Relaxed structures: GaAlS3

Films of GaAlS3 with (010) faces were cut to different thicknesses. Each has the bulk's composition, and bare surfaces. Indices refer to the conventional cell of the ordered crystal (C2/m). The in-plane lattice was held at the bulk's, and all atoms relaxed.

The (010) surface of GaAlS3 (C2/m), 3.6 Å film, relaxed in PBEsol (GPAW):
20
Lattice="6.9843 0.0001 0 -3.4154 15.1028 0 0 0 14.8082" pbc="T T F"
S 1.754 5.28 5.693
S 1.815 9.822 5.693
S 5.332 0.37 6.5
S -1.763 14.733 6.5
S 5.016 4.562 6.554
S -1.447 10.541 6.554
Ga 3.345 6.181 6.949
Ga 0.224 8.922 6.949
Al 0.125 5.213 7.197
Al 3.444 9.89 7.197
Al 5.151 2.339 7.611
Al -1.582 12.764 7.611
Ga 1.931 1.371 7.859
Ga 1.638 13.732 7.859
S 0.26 2.989 8.254
S -0.055 7.181 8.308
S 3.624 7.922 8.308
S 3.309 12.114 8.254
S 3.523 2.271 9.116
S 0.046 12.832 9.116

The (010) surface of GaAlS3 (C2/m), 5.4 Å film, relaxed in PBEsol (GPAW) (doubtful: the cells may differ in a second way, such as a distortion that only some of them made, so their differences needn't come from the stated change):
30
Lattice="6.9843 0.0001 0 -3.4154 15.1028 0 0 0 16.6164" pbc="T T F"
S 1.353 3.583 5.151
S 2.216 11.52 5.151
S 5.255 0.225 6.271
S -1.686 14.878 6.271
S 5.087 5.199 6.385
S -1.519 9.904 6.385
Ga 1.755 1.958 6.593
Ga 1.814 13.145 6.593
Al 0.181 4.513 6.782
Al 3.388 10.59 6.782
Al 5.157 1.047 8.308
S 3.347 2.515 8.308
S -0.04 2.577 8.308
Ga 3.952 4.88 8.308
S 1.562 5.627 8.308
S 2.007 9.476 8.308
Ga -0.383 10.223 8.308
S 3.609 12.526 8.308
S 0.222 12.588 8.308
Al -1.589 14.055 8.308
Al 0.181 4.513 9.834
Al 3.388 10.59 9.834
Ga 1.755 1.958 10.024
Ga 1.814 13.145 10.024
S 5.087 5.199 10.232
S -1.519 9.904 10.232
S 5.255 0.225 10.345
S -1.686 14.878 10.345
S 1.353 3.583 11.466
S 2.216 11.52 11.466

The (010) surface of GaAlS3 (C2/m), 7.2 Å film, relaxed in PBEsol (GPAW):
40
Lattice="6.9843 0.0001 0 -3.4154 15.1028 0 0 0 18.4245" pbc="T T F"
S -0.618 3.404 6.33
S 2.584 3.678 6.258
S 0.985 11.424 6.258
S 4.187 11.699 6.33
S 0.131 7.084 6.775
S 3.438 8.019 6.775
Al 0.868 5.043 6.999
Al 2.701 10.06 6.999
S 5.194 0.083 7.178
S -1.625 15.019 7.178
Ga 1.098 2.023 7.258
Ga 2.471 13.08 7.258
Ga 4.485 3.831 7.623
Ga -0.916 11.271 7.623
S 4.777 5.767 8.91
S -1.208 9.336 8.91
Al -0.145 7.018 9.02
Al 3.714 8.085 9.02
S 3.893 2.31 9.207
S 1.383 5.241 9.217
S 2.186 9.862 9.217
S -0.325 12.793 9.207
Al 5.422 0.534 9.404
Al -1.853 14.569 9.404
S 0.499 1.785 9.514
S 3.07 13.318 9.514
Ga 0.792 3.72 10.801
Ga 2.777 11.383 10.801
Ga 4.178 5.528 11.166
S 0.083 7.468 11.246
S 3.486 7.635 11.246
Ga -0.609 9.574 11.166
Al 4.409 2.509 11.425
Al -0.84 12.594 11.425
S 5.146 0.468 11.65
S -1.577 14.635 11.65
S 5.894 4.148 12.095
S -2.326 10.955 12.095
S 2.692 3.873 12.166
S 0.876 11.23 12.166
